Relaxed structures: ScPtNiSn

In ScPtNiSn, every Pt atom was replaced by Cu, Ru or Ag. Each began in the structure of ScPtNiSn, and the atoms and the lattice relaxed within its symmetry.

ScPtNiSn (F-43m), relaxed in vdW-DF3-opt1 (Quantum ESPRESSO):
{"group": "F-43m", "cell": {"a": 6.378}, "sites": [["Ni", "4c", 0.25, 0.25, 0.25], ["Pt", "4d", 0.25, 0.25, 0.75], ["Sc", "4a", 0, 0, 0], ["Sn", "4b", 0, 0, 0.5]]}

ScPtNiSn (F-43m), relaxed in WC (GPAW):
{"group": "F-43m", "cell": {"a": 6.383}, "sites": [["Ni", "4c", 0.25, 0.25, 0.25], ["Pt", "4d", 0.25, 0.25, 0.75], ["Sc", "4a", 0, 0, 0], ["Sn", "4b", 0, 0, 0.5]]}

ScPtNiSn (F-43m), relaxed in MS2 (GPAW):
{"group": "F-43m", "cell": {"a": 6.379}, "sites": [["Ni", "4c", 0.25, 0.25, 0.25], ["Pt", "4d", 0.25, 0.25, 0.75], ["Sc", "4a", 0, 0, 0], ["Sn", "4b", 0, 0, 0.5]]}

ScPtNiSn (F-43m), relaxed in HSE06 (our DFT code):
{"group": "F-43m", "cell": {"a": 6.406}, "sites": [["Ni", "4c", 0.25, 0.25, 0.25], ["Pt", "4d", 0.25, 0.25, 0.75], ["Sc", "4a", 0, 0, 0], ["Sn", "4b", 0, 0, 0.5]]}

ScCuNiSn (F-43m), relaxed in WC (GPAW):
{"group": "F-43m", "cell": {"a": 6.249}, "sites": [["Cu", "4d", 0.25, 0.25, 0.75], ["Ni", "4c", 0.25, 0.25, 0.25], ["Sc", "4a", 0, 0, 0], ["Sn", "4b", 0, 0, 0.5]]}

ScCuNiSn (F-43m), relaxed in MS2 (GPAW):
{"group": "F-43m", "cell": {"a": 6.252}, "sites": [["Cu", "4d", 0.25, 0.25, 0.75], ["Ni", "4c", 0.25, 0.25, 0.25], ["Sc", "4a", 0, 0, 0], ["Sn", "4b", 0, 0, 0.5]]}

ScCuNiSn (F-43m), relaxed in HSE06 (our DFT code):
{"group": "F-43m", "cell": {"a": 6.298}, "sites": [["Cu", "4d", 0.25, 0.25, 0.75], ["Ni", "4c", 0.25, 0.25, 0.25], ["Sc", "4a", 0, 0, 0], ["Sn", "4b", 0, 0, 0.5]]}

ScRuNiSn (F-43m), relaxed in PBEsol (our DFT code):
{"group": "F-43m", "cell": {"a": 6.274}, "sites": [["Ni", "4c", 0.25, 0.25, 0.25], ["Ru", "4d", 0.25, 0.25, 0.75], ["Sc", "4a", 0, 0, 0], ["Sn", "4b", 0, 0, 0.5]]}

ScRuNiSn (F-43m), relaxed in WC (GPAW):
{"group": "F-43m", "cell": {"a": 6.285}, "sites": [["Ni", "4c", 0.25, 0.25, 0.25], ["Ru", "4d", 0.25, 0.25, 0.75], ["Sc", "4a", 0, 0, 0], ["Sn", "4b", 0, 0, 0.5]]}

ScRuNiSn (F-43m), relaxed in MS2 (GPAW):
{"group": "F-43m", "cell": {"a": 6.291}, "sites": [["Ni", "4c", 0.25, 0.25, 0.25], ["Ru", "4d", 0.25, 0.25, 0.75], ["Sc", "4a", 0, 0, 0], ["Sn", "4b", 0, 0, 0.5]]}

ScRuNiSn (F-43m), relaxed in HSE06 (our DFT code):
{"group": "F-43m", "cell": {"a": 6.298}, "sites": [["Ni", "4c", 0.25, 0.25, 0.25], ["Ru", "4d", 0.25, 0.25, 0.75], ["Sc", "4a", 0, 0, 0], ["Sn", "4b", 0, 0, 0.5]]}

ScAgNiSn (F-43m), relaxed in PBEsol (our DFT code):
{"group": "F-43m", "cell": {"a": 6.45}, "sites": [["Ag", "4d", 0.25, 0.25, 0.75], ["Ni", "4c", 0.25, 0.25, 0.25], ["Sc", "4a", 0, 0, 0], ["Sn", "4b", 0, 0, 0.5]]}

ScAgNiSn (F-43m), relaxed in vdW-DF3-opt1 (Quantum ESPRESSO):
{"group": "F-43m", "cell": {"a": 6.449}, "sites": [["Ag", "4d", 0.25, 0.25, 0.75], ["Ni", "4c", 0.25, 0.25, 0.25], ["Sc", "4a", 0, 0, 0], ["Sn", "4b", 0, 0, 0.5]]}

ScAgNiSn (F-43m), relaxed in WC (GPAW):
{"group": "F-43m", "cell": {"a": 6.457}, "sites": [["Ag", "4d", 0.25, 0.25, 0.75], ["Ni", "4c", 0.25, 0.25, 0.25], ["Sc", "4a", 0, 0, 0], ["Sn", "4b", 0, 0, 0.5]]}

ScAgNiSn (F-43m), relaxed in MS2 (GPAW):
{"group": "F-43m", "cell": {"a": 6.463}, "sites": [["Ag", "4d", 0.25, 0.25, 0.75], ["Ni", "4c", 0.25, 0.25, 0.25], ["Sc", "4a", 0, 0, 0], ["Sn", "4b", 0, 0, 0.5]]}

ScAgNiSn (F-43m), relaxed in HSE06 (our DFT code):
{"group": "F-43m", "cell": {"a": 6.504}, "sites": [["Ag", "4d", 0.25, 0.25, 0.75], ["Ni", "4c", 0.25, 0.25, 0.25], ["Sc", "4a", 0, 0, 0], ["Sn", "4b", 0, 0, 0.5]]}

ScCuNiSn (F-43m), held on the lattice of ScPtNiSn, spin-polarized, relaxed in r2SCAN (our DFT code):
{"group": "F-43m", "cell": {"a": 6.41}, "sites": [["Cu", "4d", 0.25, 0.25, 0.75], ["Ni", "4c", 0.25, 0.25, 0.25], ["Sc", "4a", 0, 0, 0], ["Sn", "4b", 0, 0, 0.5]]}

ScCuNiSn (F-43m), held on the lattice of ScPtNiSn, spin-polarized, relaxed in PBEsol (our DFT code):
{"group": "F-43m", "cell": {"a": 6.373}, "sites": [["Cu", "4d", 0.25, 0.25, 0.75], ["Ni", "4c", 0.25, 0.25, 0.25], ["Sc", "4a", 0, 0, 0], ["Sn", "4b", 0, 0, 0.5]]}
